Crystal record: SrPtSe6 (P-1)

SrPtSe6 was derived from BaPtS6 (P-1) by replacing S by Se, then replacing Ba by Sr.

We optimised the atoms and lattice with plane-wave PBEsol in our DFT code, keeping the symmetry. We then ran the hybrid HSE06 (VASP) and TASK (VASP) on the result. For comparison we relaxed it with r2SCAN (our DFT code).

Computing times, on virtual CPUs of a shared AMD EPYC server
Method | k-points | One run
PBEsol (our DFT code) | 4×4×3 | 39 s on 1 CPU
r2SCAN (our DFT code) | 4×4×3 | 39 s on 1 CPU
TASK (VASP) | 4×4×3 | not given
HSEsol (VASP) | 2×2×2 | not given
HSE06 (VASP) | 2×2×2 | not given
One run is the wall time to compute the 8-atom cell from scratch, at fixed geometry with those k-points, plus any analysis of its bands, orbitals and charges, which differs between methods.

Spin-orbit coupling is left out of the properties listed below, though the crystal holds Pt. TASK is a meta-GGA for band gaps, whose exchange depends strongly on the kinetic energy density, with LDA correlation.

Triclinic, P-1 (No. 2), with a = 5.639 Å, b = 5.812 Å, c = 7.790 Å, α = 105.0°, β = 97.9°, γ = 98.4°
Se 2i (0.150, 0.577, 0.144), 2i (0.307, 0.564, 0.518), 2i (0.563, 0.208, 0.170)
Sr 1a (0, 0, 0)
Pt 1e (1/2, 1/2, 0)

Sr has 8 Se at 3.13 to 3.20 Å; Pt has 4 Se at 2.44 Å.

Property | PBEsol | HSE06 | r2SCAN | TASK
Band gap (eV) | 0.37 | 1.15 | 0.87 | 0.85
Formation energy (eV/atom) | −0.496 | n/a | −0.595 | n/a
Volume per atom (Å³) | 29.97 | n/a | 31.95 | n/a
Bulk modulus (GPa) | 25 | n/a | 20 | n/a
Harmonic-mean electron mass (m_e) | 0.331 | n/a | n/a | n/a
Harmonic-mean hole mass (m_e) | 0.42 | n/a | 0.72 | 0.57

In PBEsol the gap is indirect; the valence edge is mainly Se p; the conduction edge is mainly Se p. TASK in the program GPAW has no result, as it didn't converge within the allowed steps. The machine-learned potential SevenNet-0 has no result, as it relaxes the parent to another structure.

At 0 K, PBEsol finds no imaginary vibration at the zone centre.